Relaxed structures: SnGe5N8

Hydrostatic pressure was applied to SnGe5N8. The atoms and the lattice relaxed at each pressure.

SnGe5N8 (R-3m), at 2 GPa, relaxed in LDA (GPAW):
{"group": "R-3m", "cell": {"a": 5.851, "c": 14.452}, "sites": [["Ge", "6c", 0, 0, 0.1223], ["Ge", "9e", 0, 0.5, 0], ["N", "6c", 0, 0, 0.2569], ["N", "18h", 0.0132, 0.5066, 0.2573], ["Sn", "3b", 0, 0, 0.5]]}

SnGe5N8 (R-3m), at 4 GPa, relaxed in LDA (GPAW):
{"group": "R-3m", "cell": {"a": 5.836, "c": 14.414}, "sites": [["Ge", "6c", 0, 0, 0.1224], ["Ge", "9e", 0, 0.5, 0], ["N", "6c", 0, 0, 0.2568], ["N", "18h", 0.013, 0.5065, 0.2573], ["Sn", "3b", 0, 0, 0.5]]}

SnGe5N8 (R-3m), at 8 GPa, relaxed in LDA (GPAW):
{"group": "R-3m", "cell": {"a": 5.807, "c": 14.342}, "sites": [["Ge", "6c", 0, 0, 0.1225], ["Ge", "9e", 0, 0.5, 0], ["N", "6c", 0, 0, 0.2566], ["N", "18h", 0.0127, 0.5063, 0.2573], ["Sn", "3b", 0, 0, 0.5]]}
